Monoclinic BaAg2SnSSe3 from first principles

BaAg2SnSSe3 was derived from BaAg2GeSSe3 (Cm) by replacing Ge by Sn.

Method
VASP relaxed the cell in r2SCAN, with PBE PAW potentials (S, Se, Ag, Sn_d, Ba_sv_GW), a 520 eV cutoff, Gaussian smearing of 0.1 eV. That geometry also served for the hybrid HSE06 (VASP). A copy was also relaxed with PBEsol (GPAW).

Computing times, on virtual CPUs of a shared Intel Xeon server
Method | k-points | One run
r2SCAN (VASP) | 7×7×7 | not given
PBEsol (GPAW) | 7×7×7 | 3.7 min on 8 CPUs
r2SCAN-L (VASP) | 7×7×7 | not given
HSE06 (VASP) | 4×4×4 | not given
One run is the wall time to compute the 8-atom cell from scratch, at fixed geometry with those k-points, plus any analysis of its bands, orbitals and charges, which differs between methods.

A machine-learned potential finds that this structure, once disturbed, distorts and gains at least 13 meV per atom. The formation energy's elemental references include the S8 molecule. Optical values are for the mean permittivity over polarisations, from direct transitions, broadened by 0.1 eV or more, and lack excitons, local fields and phonons. They have a k-mesh of their own (10×10×10), which can leave them a few per cent off. The onset of absorption is not the band gap. In tests on known crystals, it was typically 23% too low in PBEsol and 8% too low in r2SCAN.

Properties
Band gap (eV): r2SCAN gives 0.26, HSE06 gives 0.81, PBEsol gives 0.00
Formation energy (eV/atom): r2SCAN gives −0.877, PBEsol gives −0.711
Volume per atom (Å³): r2SCAN gives 27.54, PBEsol gives 26.49
Onset of strong absorption (10 per μm), in eV: r2SCAN gives 1.99
Reflectance at 589 nm (%): r2SCAN gives 27.8, PBEsol gives 31.1
Refractive index at 589 nm: r2SCAN gives 3.10, PBEsol gives 3.35

Stability
At 0 K, the machine-learned potential MACE-MPA-0 finds a vibration that is very soft or unstable.

Structure
The crystal is monoclinic (Cm). Its primitive cell in extended XYZ format, in Å:
8
Lattice="-4.2438 -5.114 0.0029 -4.2438 5.114 0.0029 4.2296 0 -5.0783" pbc="T T T"
S 3.569 0 -4.58
Sn -6.304 0 -2.605
Se -4.88 0 -0.512
Se -3.52 -3.043 -2.564
Se -3.52 3.043 -2.564
Ag -4.272 -2.634 -0.009
Ag -4.272 2.634 -0.009
Ba -2.077 0 -2.508